Monoclinic Sc2InGaB2N6 from first principles

Sc2InGaB2N6 was modelled from ScInAlN3 (Imm2; itself made from ScN by substitution) by replacing 50% of the In by Ga in an ordered pattern, then rearranging the Sc and In atoms into a pattern of space group C2, then replacing Al by B.

The geometry is from PBEsol (VASP, 520 eV cutoff) under symmetry constraints. Values from the machine-learned potential PET-MAD-S 1.6+D3(BJ) follow a separate relaxation.

Computing times, on virtual CPUs of a shared server
Method | k-points | One run
PBEsol (VASP) | 4×3×3 | 3.5 min on 4 CPUs
r2SCAN (VASP) | 4×3×3 | 4.4 min on 8 CPUs
PET-MAD-S 1.6+D3(BJ) | n/a | under 1 s on 1 CPU
One run is the wall time to compute the 24-atom cell from scratch, at fixed geometry with those k-points, plus any analysis of its bands, orbitals and charges, which differs between methods.

An atom moved by 1.5 Å as the cell relaxed, so its bonds may not be those that it was built with. A machine-learned potential finds that this structure, once disturbed, distorts and gains at least 28 meV per atom.

Monoclinic, C2 (No. 5), with a = 10.495 Å, b = 9.711 Å, c = 5.340 Å, β = 99.0°
N 4c (0.1620, 0.103, 0.479), 4c (0.4056, 0.076, 0.267), 4c (0.3628, 0.746, 0.128), 4c (0.3322, 0.282, 0.650), 4c (0.0996, 0.408, 0.367), 4c (0.4028, 0.401, 0.132)
B 2b (0, 0.501, 1/2), 2a (0, 0.926, 0), 4c (0.2192, 0.197, 0.692)
Sc 4c (0.2612, 0.249, 0.242), 2b (0, 0.238, 1/2), 2a (0, 0.379, 0)
In 2a (0, 0.685, 0), 2b (0, 0.938, 1/2)
Ga 4c (0.2337, 0.456, 0.651)

Method | Band gap (eV) | Formation energy (eV/atom) | Volume per atom (Å³) | Harmonic-mean electron mass (m_e)
PBEsol | 1.64 | −0.744 | 11.20 | 0.940
PET-MAD-S 1.6+D3(BJ) | n/a | −0.859 | 10.95 | n/a

In PBEsol the gap is indirect; the valence edge is mainly N p. r2SCAN in the program VASP disagrees on the band gap, giving 2.08 eV.

At 0 K, PET-MAD-S 1.6+D3(BJ) finds it unstable, with imaginary vibration at the zone centre (down to 39i cm⁻¹).